Crystal record: TlBiF4 (P-421m)

The starting structure is that of SnF2 (P2_12_12_1), with Sn replaced by equal parts of Tl and Bi in one ordered arrangement.

Method
PBE: plane-wave DFT (VASP), gave the structure
HSE06@PBE: hybrid DFT (GPAW), at the PBE geometry
SevenNet-0: machine-learned potential, relaxed for itself

Computing times, on virtual CPUs of a shared server
Method | k-points | One run
PBE (VASP) | 5×5×3 | not given
mBJ (VASP) | 5×5×3 | not given
HSE06@PBE (GPAW) | 3×3×2 | 2.4 min on 4 CPUs
SevenNet-0 | n/a | under 1 s on 1 CPU
One run is the wall time to compute the 12-atom cell from scratch, at fixed geometry with those k-points, plus any analysis of its bands, orbitals and charges, which differs between methods.

Spin-orbit coupling is left out of the properties listed below, though the crystal holds Bi and Tl.

Structure
The crystal is tetragonal (P-421m). Its primitive cell in POSCAR format:
TlBiF4
1.0
5.7765 0 0.0012
0 5.7765 0
-0.0017 0 8.1325
F Tl Bi
8 2 2
Direct
0.0321 0.7821 0.5989
0.5737 0.6763 0.809
0.9679 0.2821 0.4011
0.4263 0.1763 0.191
0.4679 0.2179 0.5989
0.9263 0.3237 0.809
0.5321 0.7179 0.4011
0.0737 0.8237 0.191
0.75 0.5 0.1156
0.25 0 0.8844
0.25 0 0.3923
0.75 0.5 0.6077

Tl has 6 F at 2.71 to 2.93 Å; Bi has 6 F at 2.18 to 2.45 Å.

Properties
Property | Method and value
Band gap (eV) | PBE gives 3.73, HSE06@PBE gives 4.80
Formation energy (eV/atom) | PBE gives −2.221, SevenNet-0 gives −2.200
Volume per atom (Å³) | PBE gives 22.61, SevenNet-0 gives 22.80
Bulk modulus (GPa) | SevenNet-0 gives 32
Harmonic-mean electron mass (m_e) | PBE gives 0.885
Harmonic-mean hole mass (m_e) | PBE gives 0.92

In PBE the gap is indirect; the valence edge is mainly F p and Bi s; the conduction edge is mainly Bi p, Tl p and F p.

Stability
At 0 K, SevenNet-0 finds no imaginary vibration in a supercell of 48 atoms.